Relaxed structures from a DFT study of interstitial Mg in PbTiO3 (P4mm)

They can include metastable forms and reference structures, such as a clean host or a free molecule. Learned potentials proposed many of the starting structures, and made any amorphous part.

A periodic cell (MgO36Pb12Ti12, charge +2), relaxed in r2SCAN:
61
Lattice="7.6846 -3.8423 4.4826 3.8423 7.6846 -4.4826 -3.8423 7.6846 4.4826" pbc="T T T"
Mg 3.875 7.705 -2.884
O 3.86 5.784 -2.688
Ti 5.822 5.713 -2.306
O 1.945 1.969 -0.664
O 5.87 5.684 -0.552
O 1.877 5.697 -0.536
O 1.861 9.688 -0.527
Pb 7.716 7.65 0.04
Pb 3.81 11.54 0.022
Pb 0.007 11.642 0.039
Pb 0.05 3.77 0.088
Pb 7.734 3.845 0.069
Pb 3.87 3.851 0.092
Pb 0.024 7.691 0.075
Pb 3.81 7.628 0.204
O 5.776 0.056 1.611
O 5.776 7.666 1.625
O 3.838 9.61 1.601
O 3.857 1.94 1.71
O 7.7 1.937 1.68
O 5.779 3.849 1.714
O 1.943 3.853 1.748
O 0.035 5.767 1.69
O 3.857 5.776 1.699
O 7.707 5.766 1.686
O 1.947 7.692 1.685
O 0.023 9.627 1.66
O 1.94 11.551 1.657
O 1.948 0.025 1.805
O 0.025 1.936 1.825
O 9.636 3.858 1.801
Ti 5.728 9.562 1.983
Ti 5.788 1.944 2.149
Ti 5.8 5.747 2.138
Ti 1.913 9.638 2.1
Ti 9.56 1.892 2.193
Ti 1.995 1.989 2.241
Ti 1.922 5.775 2.168
Ti 9.562 5.819 2.205
O 5.77 -1.89 3.762
O -1.91 5.774 3.827
O 5.78 9.636 3.754
O 5.795 1.918 3.911
O 1.948 5.79 3.933
O 5.798 5.781 3.899
O 1.96 9.656 3.858
O 2.014 1.985 4.003
Pb 3.885 3.886 4.413
Pb -0.11 7.76 4.531
Pb 3.829 7.758 4.503
O 5.769 -0.007 6.149
O -0.009 5.782 6.094
O 5.767 7.73 6.113
O 3.871 1.981 6.18
O 1.992 3.872 6.164
O 5.748 3.865 6.186
O 3.864 5.745 6.162
Ti 5.83 1.893 6.546
Ti 5.83 5.843 6.533
Ti 1.872 5.873 6.474
Pb 3.747 3.874 7.811

A periodic cell (MgO69Pb23Ti23, charge +2), relaxed in r2SCAN:
116
Lattice="-11.5269 3.8423 0 0 -11.5269 4.4826 -3.8423 7.6846 8.9651" pbc="T T T"
Mg -11.526 3.838 1.612
O -3.853 -1.919 1.668
O -9.607 -0.002 1.666
O -5.764 -0.004 1.651
O -7.689 1.915 1.665
O -3.852 1.92 1.658
O -1.924 -0.004 1.776
O -11.533 1.918 1.789
O -9.604 3.841 1.787
Ti -9.617 -1.918 2.114
Ti -5.783 -1.919 2.118
Ti -5.772 1.914 2.111
Ti -1.992 -1.974 2.186
Ti -9.556 1.854 2.174
Ti -1.99 1.968 2.171
O -9.594 -5.75 3.804
O -5.777 -5.773 3.871
O -1.919 -5.773 3.872
O -1.995 -1.982 3.939
O -9.62 -1.94 3.872
O -5.776 -1.932 3.878
O -9.546 1.853 3.929
O -5.766 1.902 3.87
O -2.004 1.968 3.925
O -9.558 5.832 3.929
Pb -7.724 3.793 4.529
Pb -3.855 3.807 4.538
Pb -7.736 -7.678 4.57
Pb -3.875 -7.669 4.555
Pb -11.537 -3.883 4.566
Pb -3.866 -3.859 4.585
Pb -7.668 -3.835 4.563
Pb -11.541 -0.027 4.571
Pb -7.682 -0.03 4.577
Pb -3.869 -0.026 4.576
Pb -11.554 3.82 4.718
O -9.609 -3.847 6.148
O -9.62 3.837 6.143
O -5.774 3.813 6.113
O -11.542 5.752 6.148
O -7.71 5.765 6.116
O -13.46 7.671 6.127
O -5.776 -7.69 6.155
O -1.934 -7.691 6.154
O -7.685 -5.765 6.162
O -3.849 -5.775 6.172
O -5.77 -3.854 6.184
O -1.929 -3.858 6.18
O -11.537 -1.941 6.151
O -7.69 -1.937 6.17
O -3.859 -1.938 6.191
O -9.617 -0.013 6.165
O -5.77 -0.017 6.176
O -11.538 1.919 6.161
O -7.689 1.911 6.157
O -3.859 1.911 6.153
O -13.454 3.831 6.166
O -11.533 -5.766 6.265
Ti -5.835 5.69 6.51
Ti -5.764 -5.781 6.626
Ti -1.92 -5.773 6.615
Ti -9.617 -1.921 6.602
Ti -5.779 -1.932 6.638
Ti -1.943 -1.944 6.617
Ti -9.598 1.903 6.592
Ti -5.772 1.9 6.606
Ti -13.48 5.767 6.597
Ti -9.615 5.782 6.584
Ti -9.555 -5.708 6.656
O -9.603 5.776 8.344
O -5.77 5.762 8.274
O -13.447 9.603 8.301
O -5.766 -5.771 8.391
O -13.457 -1.925 8.378
O -9.621 -1.934 8.361
O -5.762 -1.936 8.403
O -13.469 1.896 8.38
O -9.597 1.911 8.353
O -5.759 1.935 8.363
O -13.481 5.779 8.354
Pb -3.836 -3.835 8.878
Pb -11.517 -3.863 9.015
Pb -7.72 -3.83 9.019
Pb -11.5 0.005 9.018
Pb -7.724 0.047 9.004
Pb -3.841 0.063 9.005
Pb -7.7 3.842 9.036
Pb -11.497 3.876 9.015
Pb -3.849 3.898 9.045
Pb -11.512 7.678 9.029
Pb -7.67 7.678 9.043
O -9.618 -3.835 10.631
O -11.518 -1.915 10.597
O -7.71 -1.916 10.594
O -9.607 0.006 10.615
O -5.762 0.029 10.586
O -11.509 1.926 10.584
O -7.686 1.927 10.622
O -3.848 1.936 10.62
O -9.61 3.848 10.616
O -5.774 3.85 10.632
O -13.458 3.864 10.582
O -11.535 5.765 10.62
O -3.846 -5.713 10.659
O -5.711 -3.842 10.653
O -3.843 -1.972 10.651
O -13.496 0.002 10.652
Ti -13.399 -1.972 11.022
Ti -5.833 -1.841 10.987
Ti -13.388 1.982 11.007
Ti -9.616 -1.911 11.078
Ti -9.595 1.925 11.078
Ti -5.761 1.936 11.079
Pb -3.908 -3.83 12.29
O -9.611 -1.917 12.836
O -5.767 -1.916 12.751

A periodic cell (MgO36Pb12Ti12, charge +2), relaxed in HSE06:
61
Lattice="7.6846 -3.8423 4.4826 3.8423 7.6846 -4.4826 -3.8423 7.6846 4.4826" pbc="T T T"
Mg 3.872 7.705 -2.841
O 3.86 5.78 -2.685
Ti 5.824 5.711 -2.303
O 1.939 1.961 -0.697
O 1.871 5.694 -0.574
O 5.875 5.682 -0.585
O 1.86 9.693 -0.562
Pb 0.049 3.768 0.124
Pb 7.735 3.848 0.111
Pb 3.873 3.857 0.124
Pb 0.029 7.692 0.106
Pb 7.71 7.656 0.073
Pb 3.815 11.539 0.057
Pb 0.01 11.642 0.077
Pb 3.814 7.634 0.236
O 5.775 0.052 1.611
O 5.774 7.669 1.624
O 3.84 9.61 1.603
O 3.856 1.944 1.705
O 7.698 1.934 1.673
O 5.779 3.849 1.707
O 1.945 3.853 1.74
O 0.033 5.767 1.683
O 3.855 5.777 1.692
O 7.704 5.772 1.683
O 1.945 7.692 1.675
O 0.023 9.626 1.655
O 1.945 11.549 1.653
O 1.949 0.025 1.813
O 0.024 1.94 1.83
O 9.629 3.858 1.806
Ti 5.727 9.561 1.998
Ti 5.797 5.749 2.143
Ti 1.913 9.637 2.107
Ti 5.786 1.943 2.154
Ti 9.558 1.889 2.193
Ti 1.996 1.992 2.241
Ti 1.92 5.774 2.169
Ti 9.56 5.821 2.205
O 5.776 -1.895 3.735
O 5.785 9.64 3.728
O -1.912 5.777 3.795
O 1.956 9.652 3.827
O 5.795 1.917 3.877
O 1.945 5.789 3.896
O 5.798 5.781 3.866
O 2.019 1.993 3.967
Pb 3.887 3.885 4.421
Pb 3.826 7.754 4.537
Pb -0.11 7.757 4.572
O 5.767 -0.005 6.144
O -0.006 5.78 6.097
O 5.767 7.725 6.111
O 3.868 1.994 6.174
O 2.009 3.871 6.161
O 5.735 3.864 6.176
O 3.862 5.731 6.158
Ti 5.833 5.843 6.541
Ti 1.871 5.872 6.488
Ti 5.832 1.892 6.554
Pb 3.761 3.875 7.806

A periodic cell (MgO36Pb12Ti12, charge +1, net moment 1 μB), relaxed in HSE06:
61
Lattice="7.6846 -3.8423 4.4826 3.8423 7.6846 -4.4826 -3.8423 7.6846 4.4826" pbc="T T T"
Mg 3.881 7.698 -2.844
O 3.794 5.77 -2.702
Ti 5.816 5.73 -2.224
O 1.933 1.963 -0.706
O 1.87 5.697 -0.577
O 1.865 9.68 -0.559
O 5.859 5.7 -0.439
Pb 0.051 3.775 0.121
Pb 3.901 3.877 0.114
Pb 7.714 3.872 0.095
Pb 7.687 7.633 0.068
Pb 0.037 7.692 0.099
Pb 3.796 11.544 0.081
Pb 0.026 11.642 0.096
Pb 3.826 7.622 0.236
O 5.793 0.058 1.606
O 5.776 7.677 1.632
O 3.851 9.589 1.607
O 1.938 11.496 1.636
O 7.699 1.942 1.651
O 3.872 1.965 1.703
O 5.791 3.848 1.71
O 1.941 3.861 1.719
O 0.027 5.769 1.679
O 3.852 5.776 1.691
O 7.717 5.78 1.686
O 1.944 7.681 1.656
O 0.009 9.604 1.651
O 1.96 0.088 1.793
O 0.019 1.945 1.819
O 9.628 3.876 1.805
Ti 5.734 9.568 2.006
Ti 5.797 1.94 2.144
Ti 5.804 5.748 2.11
Ti 1.915 9.652 2.098
Ti 9.568 1.893 2.184
Ti 2.001 1.992 2.236
Ti 1.917 5.773 2.158
Ti 9.57 5.818 2.208
O 5.774 -1.891 3.737
O 5.779 9.638 3.736
O -1.906 5.77 3.796
O 5.791 5.769 3.839
O 1.957 9.659 3.825
O 5.804 1.916 3.87
O 1.953 5.786 3.886
O 2.027 1.989 3.965
Pb 3.887 3.882 4.437
Pb 3.827 7.763 4.529
Pb -0.111 7.758 4.592
O 5.772 -0.004 6.141
O 0.039 5.781 6.083
O 5.742 7.714 6.107
O 3.871 1.975 6.18
O 2.007 3.863 6.168
O 5.734 3.852 6.176
O 3.865 5.725 6.15
Ti 5.828 5.84 6.529
Ti 1.861 5.869 6.48
Ti 5.826 1.885 6.551
Pb 3.758 3.885 7.814

A periodic cell (MgO36Pb12Ti12, charge +2), relaxed in DD-RSH-CAM:
61
Lattice="7.6846 -3.8423 4.4826 3.8423 7.6846 -4.4826 -3.8423 7.6846 4.4826" pbc="T T T"
Mg 3.869 7.705 -2.847
O 3.862 5.789 -2.686
Ti 5.823 5.714 -2.298
O 1.944 1.963 -0.719
O 1.87 5.691 -0.582
O 5.877 5.681 -0.594
O 1.861 9.698 -0.57
Pb 0.054 3.77 0.131
Pb 3.875 3.857 0.139
Pb 7.732 3.85 0.121
Pb 0.033 7.692 0.117
Pb 7.71 7.655 0.087
Pb 3.812 11.537 0.07
Pb 0.015 11.64 0.086
Pb 3.81 7.631 0.252
O 5.774 0.053 1.612
O 5.769 7.669 1.624
O 3.84 9.604 1.603
O 3.852 1.943 1.711
O 7.7 1.936 1.675
O 1.944 3.85 1.744
O 5.778 3.85 1.706
O 0.034 5.767 1.681
O 3.855 5.777 1.695
O 7.708 5.77 1.685
O 1.947 7.69 1.676
O 0.024 9.627 1.652
O 1.943 11.553 1.655
O 1.94 0.027 1.81
O 0.025 1.931 1.828
O 9.636 3.86 1.809
Ti 5.732 9.566 1.994
Ti 5.786 1.942 2.149
Ti 5.801 5.749 2.14
Ti 1.913 9.639 2.103
Ti 9.56 1.891 2.198
Ti 1.993 1.99 2.248
Ti 1.917 5.772 2.168
Ti 9.562 5.821 2.211
O 5.773 -1.889 3.717
O 5.783 9.634 3.71
O -1.905 5.771 3.774
O 1.955 9.649 3.81
O 5.791 1.919 3.86
O 1.944 5.788 3.882
O 5.794 5.777 3.85
O 2.02 1.993 3.962
Pb 3.883 3.883 4.457
Pb -0.11 7.761 4.584
Pb 3.823 7.757 4.556
O 5.772 -0.009 6.143
O -0.01 5.786 6.098
O 5.772 7.731 6.114
O 3.871 1.983 6.178
O 1.998 3.872 6.163
O 5.743 3.863 6.182
O 3.863 5.741 6.162
Ti 5.833 1.889 6.545
Ti 5.834 5.844 6.531
Ti 1.872 5.869 6.484
Pb 3.752 3.875 7.81

A periodic cell (MgO36Pb12Ti12, charge +1, net moment 1 μB), relaxed in DD-RSH-CAM:
61
Lattice="7.6846 -3.8423 4.4826 3.8423 7.6846 -4.4826 -3.8423 7.6846 4.4826" pbc="T T T"
Mg 3.88 7.699 -2.823
O 3.785 5.782 -2.702
Ti 5.819 5.731 -2.196
O 1.924 1.955 -0.726
O 1.862 5.692 -0.588
O 1.861 9.684 -0.565
O 5.864 5.693 -0.404
Pb 0.056 3.771 0.134
Pb 3.898 3.87 0.13
Pb 7.708 3.873 0.113
Pb 7.689 7.628 0.085
Pb 0.035 7.695 0.109
Pb 3.781 11.56 0.103
Pb 0.035 11.653 0.122
Pb 3.825 7.624 0.246
O 5.798 0.058 1.605
O 5.776 7.678 1.628
O 0.008 9.603 1.647
O 3.849 9.587 1.606
O 1.94 11.489 1.633
O 7.698 1.943 1.653
O 3.868 1.96 1.712
O 5.787 3.84 1.702
O 1.937 3.857 1.725
O 0.027 5.769 1.675
O 3.845 5.775 1.683
O 7.721 5.777 1.69
O 1.944 7.678 1.654
O 1.95 0.099 1.801
O 0.019 1.939 1.831
O 9.635 3.876 1.814
Ti 5.735 9.569 1.992
Ti 5.795 1.939 2.146
Ti 5.802 5.746 2.093
Ti 1.912 9.646 2.092
Ti 9.566 1.892 2.186
Ti 2.001 1.994 2.247
Ti 1.914 5.77 2.157
Ti 9.573 5.818 2.213
O 5.785 -1.897 3.713
O 5.786 9.646 3.708
O -1.91 5.771 3.773
O 5.787 5.765 3.811
O 1.959 9.656 3.807
O 5.807 1.915 3.859
O 1.958 5.789 3.871
O 2.032 1.994 3.964
Pb 3.893 3.886 4.43
Pb 3.833 7.77 4.538
Pb -0.126 7.751 4.615
O 5.775 -0.006 6.146
O 3.869 5.721 6.138
O 0.049 5.784 6.079
O 5.745 7.715 6.109
O 3.873 1.983 6.176
O 2.022 3.863 6.163
O 5.727 3.854 6.168
Ti 5.826 1.887 6.541
Ti 5.827 5.839 6.526
Ti 1.87 5.87 6.472
Pb 3.751 3.889 7.808
